Relaxed structures: BaMgO2

In BaMgO2, every Mg atom was replaced by Cu or Zn. Each began in the structure of BaMgO2, and the atoms and the lattice relaxed within its symmetry.

BaMgO2 (P4/nmm), relaxed in r2SCAN (VASP):
{"group": "P4/nmm", "origin": 2, "cell": {"a": 3.931, "c": 7.791}, "sites": [["Ba", "2c", 0.25, 0.25, 0.6774], ["Mg", "2c", 0.25, 0.25, 0.0788], ["O", "2a", 0.25, 0.75, 0], ["O", "2c", 0.25, 0.25, 0.3388]]}

BaMgO2 (P4/nmm), relaxed in BEEF-vdW (VASP):
{"group": "P4/nmm", "origin": 2, "cell": {"a": 3.98, "c": 7.899}, "sites": [["Ba", "2c", 0.25, 0.25, 0.6759], ["Mg", "2c", 0.25, 0.25, 0.0796], ["O", "2a", 0.25, 0.75, 0], ["O", "2c", 0.25, 0.25, 0.3397]]}

BaMgO2 (P4/nmm), relaxed in r2SCAN0 (VASP):
{"group": "P4/nmm", "origin": 2, "cell": {"a": 3.91, "c": 7.752}, "sites": [["Ba", "2c", 0.25, 0.25, 0.6781], ["Mg", "2c", 0.25, 0.25, 0.0788], ["O", "2a", 0.25, 0.75, 0], ["O", "2c", 0.25, 0.25, 0.3385]]}

BaMgO2 (P4/nmm), relaxed in LDA (SIESTA):
{"group": "P4/nmm", "origin": 2, "cell": {"a": 3.893, "c": 7.679}, "sites": [["Ba", "2c", 0.25, 0.25, 0.6786], ["Mg", "2c", 0.25, 0.25, 0.0813], ["O", "2a", 0.25, 0.75, 0], ["O", "2c", 0.25, 0.25, 0.3435]]}

BaCuO2 (P4/nmm), spin-polarized, unstable to distortion according to a learned potential, relaxed in PBEsol (VASP) (doubtful):
{"group": "P4/nmm", "origin": 2, "cell": {"a": 3.851, "c": 7.741}, "sites": [["Ba", "2c", 0.25, 0.25, 0.6826], ["Cu", "2c", 0.25, 0.25, 0.0817], ["O", "2a", 0.25, 0.75, 0], ["O", "2c", 0.25, 0.25, 0.3466]]}

BaCuO2 (P4/nmm), spin-polarized, unstable to distortion according to a learned potential, relaxed in BEEF-vdW (VASP) (doubtful):
{"group": "P4/nmm", "origin": 2, "cell": {"a": 3.941, "c": 7.956}, "sites": [["Ba", "2c", 0.25, 0.25, 0.6803], ["Cu", "2c", 0.25, 0.25, 0.0807], ["O", "2a", 0.25, 0.75, 0], ["O", "2c", 0.25, 0.25, 0.3469]]}

BaCuO2 (P4/nmm), spin-polarized, unstable to distortion according to a learned potential, relaxed in LDA (SIESTA) (doubtful):
{"group": "P4/nmm", "origin": 2, "cell": {"a": 3.819, "c": 7.667}, "sites": [["Ba", "2c", 0.25, 0.25, 0.6844], ["Cu", "2c", 0.25, 0.25, 0.0838], ["O", "2a", 0.25, 0.75, 0], ["O", "2c", 0.25, 0.25, 0.3466]]}

BaZnO2 (P4/nmm), relaxed in r2SCAN (VASP):
{"group": "P4/nmm", "origin": 2, "cell": {"a": 3.955, "c": 7.743}, "sites": [["Ba", "2c", 0.25, 0.25, 0.6841], ["O", "2a", 0.25, 0.75, 0], ["O", "2c", 0.25, 0.25, 0.3457], ["Zn", "2c", 0.25, 0.25, 0.0895]]}

BaZnO2 (P4/nmm), relaxed in PBEsol (VASP):
{"group": "P4/nmm", "origin": 2, "cell": {"a": 3.931, "c": 7.676}, "sites": [["Ba", "2c", 0.25, 0.25, 0.6844], ["O", "2a", 0.25, 0.75, 0], ["O", "2c", 0.25, 0.25, 0.3491], ["Zn", "2c", 0.25, 0.25, 0.0918]]}

BaZnO2 (P4/nmm), relaxed in BEEF-vdW (VASP):
{"group": "P4/nmm", "origin": 2, "cell": {"a": 4.016, "c": 7.86}, "sites": [["Ba", "2c", 0.25, 0.25, 0.6824], ["O", "2a", 0.25, 0.75, 0], ["O", "2c", 0.25, 0.25, 0.3479], ["Zn", "2c", 0.25, 0.25, 0.0908]]}

BaZnO2 (P4/nmm), relaxed in r2SCAN0 (VASP):
{"group": "P4/nmm", "origin": 2, "cell": {"a": 3.935, "c": 7.714}, "sites": [["Ba", "2c", 0.25, 0.25, 0.6839], ["O", "2a", 0.25, 0.75, 0], ["O", "2c", 0.25, 0.25, 0.3445], ["Zn", "2c", 0.25, 0.25, 0.0882]]}

BaZnO2 (P4/nmm), relaxed in LDA (SIESTA):
{"group": "P4/nmm", "origin": 2, "cell": {"a": 3.882, "c": 7.607}, "sites": [["Ba", "2c", 0.25, 0.25, 0.6861], ["O", "2a", 0.25, 0.75, 0], ["O", "2c", 0.25, 0.25, 0.3485], ["Zn", "2c", 0.25, 0.25, 0.0915]]}
